Relaxed structures: ZrGeO4

In ZrGeO4, one Ge atom in 4 was replaced by Si, In or Bi. All runs used one cell of 24 atoms, in which the atoms and the lattice relaxed.

Si substituting for Ge in ZrGeO4 (C2/c), 1 in 4, relaxed in r2SCAN (VASP):
24
Lattice="-2.4235 2.4233 5.2881 2.4235 -2.4233 5.2881 4.8457 4.8454 0" pbc="T T T"
O 1.217 0.799 1.822
O 3.72 4.018 1.774
Si 2.423 0 2.647
Zr 0 2.423 2.645
Zr 4.846 2.422 2.643
O 1.625 -1.203 3.473
O 3.221 1.203 3.473
O 1.595 3.545 3.506
O 3.25 6.147 3.506
O 0.806 1.311 4.441
O 4.015 3.529 4.415
Ge 4.853 0.01 5.29
Zr -2.399 2.433 5.288
Zr 2.398 2.413 5.288
Ge 4.839 4.835 5.29
O 1.322 4.036 6.139
O 3.523 5.655 6.139
O 1.307 -0.829 6.157
O 3.539 0.828 6.157
O 1.206 1.623 7.11
O 3.549 3.25 7.062
Ge 4.846 2.422 7.928
O 1.617 1.111 9.73
O 3.253 3.739 9.703

Si substituting for Ge in ZrGeO4 (C2/c), 1 in 4, relaxed in PBEsol (VASP) (doubtful: it relaxed to a cell whose proportions differ from the given one's by over 8%):
24
Lattice="-2.4182 2.4186 5.2601 2.4182 -2.4186 5.2601 4.8376 4.8385 0" pbc="T T T"
O 1.208 0.808 1.802
O 3.714 4.004 1.754
Si 2.419 0 2.633
Zr 0 2.419 2.63
Zr 4.837 2.42 2.629
O 1.612 -1.207 3.465
O 3.225 1.208 3.465
O 1.584 3.539 3.499
O 3.255 6.138 3.499
O 0.815 1.31 4.407
O 4 3.524 4.382
Ge 4.844 0.01 5.259
Zr -2.396 2.429 5.261
Zr 2.397 2.409 5.261
Ge 4.831 4.829 5.259
O 1.305 -0.834 6.134
O 3.532 0.834 6.134
O 1.32 4.02 6.118
O 3.518 5.657 6.118
O 3.543 3.253 7.014
O 1.211 1.612 7.062
Ge 4.837 2.42 7.889
O 3.257 3.734 9.642
O 1.604 1.109 9.667

Si substituting for Ge in ZrGeO4 (C2/c), 1 in 4, relaxed in SG4 (VASP):
24
Lattice="-2.4162 2.4166 5.2565 2.4162 -2.4166 5.2565 4.8335 4.8343 0" pbc="T T T"
O 1.208 0.807 1.801
O 3.71 4.001 1.752
Si 2.416 0 2.631
Zr 0 2.417 2.629
O 1.611 -1.205 3.462
O 3.222 1.205 3.462
O 1.582 3.536 3.497
O 3.252 6.132 3.497
O 0.813 1.309 4.404
O 3.996 3.521 4.379
Ge 4.84 0.01 5.256
Zr -2.394 2.427 5.257
Zr 2.395 2.407 5.257
Ge 4.826 4.825 5.256
O 1.303 -0.833 6.13
O 3.53 0.833 6.13
O 1.319 4.017 6.114
O 3.515 5.651 6.114
O 3.54 3.251 7.009
O 1.208 1.61 7.058
Ge 4.833 2.417 7.883
Zr 2.417 4.834 7.884
O 3.254 3.73 9.635
O 1.603 1.108 9.66

In substituting for Ge in ZrGeO4 (C2/c), 1 in 4, spin-polarized, relaxed in r2SCAN (VASP):
24
Lattice="-2.4861 2.4893 5.2938 2.4861 -2.4893 5.2938 4.9708 4.9774 0" pbc="T T T"
O 0.95 0.922 1.673
O 3.807 4.131 1.791
Zr 4.971 2.488 2.696
Ge 2.485 4.978 2.669
O 1.625 3.659 3.522
O 3.345 6.297 3.522
O 1.562 -1.538 3.602
O 3.41 1.537 3.602
O 0.9 1.302 4.382
O 4.093 3.758 4.434
Ge -0.014 0.066 5.286
Zr 2.553 2.487 5.296
Zr 7.389 2.489 5.296
Ge 0.013 4.912 5.286
O 1.235 -0.843 6.157
O 3.736 0.842 6.157
O 1.277 4.056 6.2
O 3.693 5.899 6.2
O 1.535 1.566 6.967
O 3.649 3.335 7.085
Zr 2.486 0 7.892
In 0 2.489 7.934
O 1.585 1.187 9.676
O 3.363 3.708 9.728

In substituting for Ge in ZrGeO4 (C2/c), 1 in 4, spin-polarized, relaxed in PBEsol (VASP) (doubtful: it relaxed to a cell whose proportions differ from the given one's by over 8%):
24
Lattice="-2.4778 2.4828 5.2656 2.4778 -2.4828 5.2656 4.9599 4.97 0" pbc="T T T"
O 0.953 0.927 1.655
O 3.799 4.113 1.771
Zr 4.959 2.486 2.679
Ge 2.481 4.969 2.656
O 1.613 3.648 3.513
O 3.349 6.29 3.513
O 1.551 -1.531 3.593
O 3.407 1.533 3.593
O 0.904 1.306 4.352
O 4.076 3.754 4.395
Ge -0.011 0.066 5.258
Zr 2.543 2.486 5.272
Zr 7.374 2.486 5.272
Ge 0.013 4.902 5.258
O 1.232 -0.855 6.135
O 3.726 0.858 6.135
O 1.284 4.048 6.175
O 3.678 5.89 6.175
O 1.527 1.558 6.92
O 3.641 3.342 7.037
Zr 2.479 0.001 7.847
In 0.001 2.484 7.894
O 1.576 1.179 9.618
O 3.363 3.7 9.661

Bi substituting for Ge in ZrGeO4 (C2/c), 1 in 4, spin-polarized, relaxed in r2SCAN (VASP):
24
Lattice="-2.4825 2.4997 5.3215 2.4825 -2.4997 5.3215 5.0032 5.0377 0" pbc="T T T"
O 0.939 0.949 1.659
O 3.833 4.164 1.812
Bi 2.492 0.01 2.696
Zr 4.994 2.528 2.667
Ge 2.511 5.028 2.707
O 1.63 3.691 3.529
O 3.392 6.365 3.529
O 3.46 1.625 3.632
O 6.528 3.431 3.632
O 0.941 1.291 4.39
O 4.103 3.828 4.473
Ge 0.008 0.057 5.309
Zr 7.39 2.498 5.338
Zr 2.597 2.558 5.338
Ge 0.011 4.962 5.309
O 1.259 -0.861 6.169
O 3.725 0.88 6.169
O 1.264 4.076 6.235
O 3.758 5.981 6.235
O 1.562 1.569 6.98
O 3.671 3.392 7.134
Zr 2.492 0.01 7.943
O 1.56 1.228 9.712
O 3.402 3.728 9.794

Bi substituting for Ge in ZrGeO4 (C2/c), 1 in 4, spin-polarized, relaxed in PBEsol (VASP) (doubtful: it relaxed to a cell whose proportions differ from the given one's by over 8%):
24
Lattice="-2.4768 2.4926 5.2961 2.4768 -2.4926 5.2961 4.9925 5.0242 0" pbc="T T T"
O 0.941 0.961 1.633
O 3.831 4.145 1.797
Bi 2.487 0.01 2.679
Zr 4.983 2.522 2.658
Ge 2.506 5.014 2.696
O 1.617 3.675 3.522
O 3.395 6.354 3.522
O 3.464 1.616 3.63
O 6.501 3.428 3.63
O 0.952 1.289 4.358
O 4.083 3.821 4.439
Ge 0.011 0.057 5.284
Zr 7.377 2.491 5.313
Zr 2.588 2.552 5.313
Ge 0.008 4.947 5.284
O 1.253 -0.872 6.154
O 3.72 0.892 6.154
O 1.26 4.055 6.215
O 3.752 5.974 6.215
O 1.556 1.551 6.929
O 3.658 3.391 7.093
Zr 2.487 0.01 7.902
O 1.544 1.224 9.654
O 3.406 3.715 9.735
